Crystal record: PtRhCu2 (Fm-3m)

PtRhCu2 was built from PtAgCu2 (Fm-3m) by replacing Ag by Rh.

Method
Structure relaxed by r2SCAN in our DFT code. Also run on that structure: PBEsol+SOC (VASP). Relaxed separately: the hybrid HSE06 (our DFT code) and PBEsol (our DFT code).

Computing times, on virtual CPUs of a shared AMD EPYC server
Method | k-points | One run
r2SCAN (our DFT code) | 10×10×10 | 33 s on 1 CPU
r2SCAN (VASP) | 10×10×10 | not given
PBEsol (our DFT code) | 10×10×10 | 14 s on 1 CPU
PBEsol+SOC (VASP) | 10×10×10 | not given
r2SCAN (our DFT code, second run) | 10×10×10 | 23 s on 1 CPU
MS1 (VASP) | 10×10×10 | not given
HSE06 (our DFT code) | 8×8×8 | 26 s on 6 CPUs
One run is the wall time to compute the 4-atom cell from scratch, at fixed geometry with those k-points, plus any analysis of its bands, orbitals and charges, which differs between methods.

r2SCAN tends to overstate a metal's moments. The Fermi velocity is from interpolated bands, which at times puts it 10 to 20% too low. HSE06 tends to make a metal's bands too wide and its moments too large, so a GGA is often nearer to measurement. The density of states is a broadened average over interpolated bands, and can be 20% or more from the value at the Fermi level itself. The spins were started parallel, and another order may lie lower.

Structure
The crystal is cubic (Fm-3m). Its primitive cell in extended XYZ format, in Å:
4
Lattice="0 2.9693 2.9693 2.9693 0 2.9693 2.9693 2.9693 0" pbc="T T T"
Cu 1.485 1.485 1.485
Cu 4.454 4.454 4.454
Rh 2.969 2.969 2.969
Pt 0 0 0

Properties
Property | Method and value
Formation energy (eV/atom) | r2SCAN gives 0.001, HSE06 gives 0.004, PBEsol gives 0.047
Spin moment per atom (μB) | r2SCAN gives 0.35, HSE06 gives 0.36, PBEsol gives 0.22, PBEsol+SOC gives 0.10
Volume per atom (Å³) | r2SCAN gives 13.09, HSE06 gives 13.22, PBEsol gives 12.87
Density of states at E_F (states/eV per atom) | r2SCAN gives 1.11, HSE06 gives 0.83, PBEsol gives 1.57, PBEsol+SOC gives 1.61
Highest phonon at Γ (cm⁻¹) | r2SCAN gives 230, HSE06 gives 228, PBEsol gives 238
Mean Fermi velocity (10⁵ m/s) | r2SCAN gives 2.7, PBEsol gives 2.3

It has no band gap in r2SCAN, and the states at the Fermi level are mainly Rh d, Cu d and Pt d. It has none in HSE06 either.

Stability
At 0 K, r2SCAN finds no imaginary vibration at the zone centre, though PBEsol finds almost no stiffness against one strain.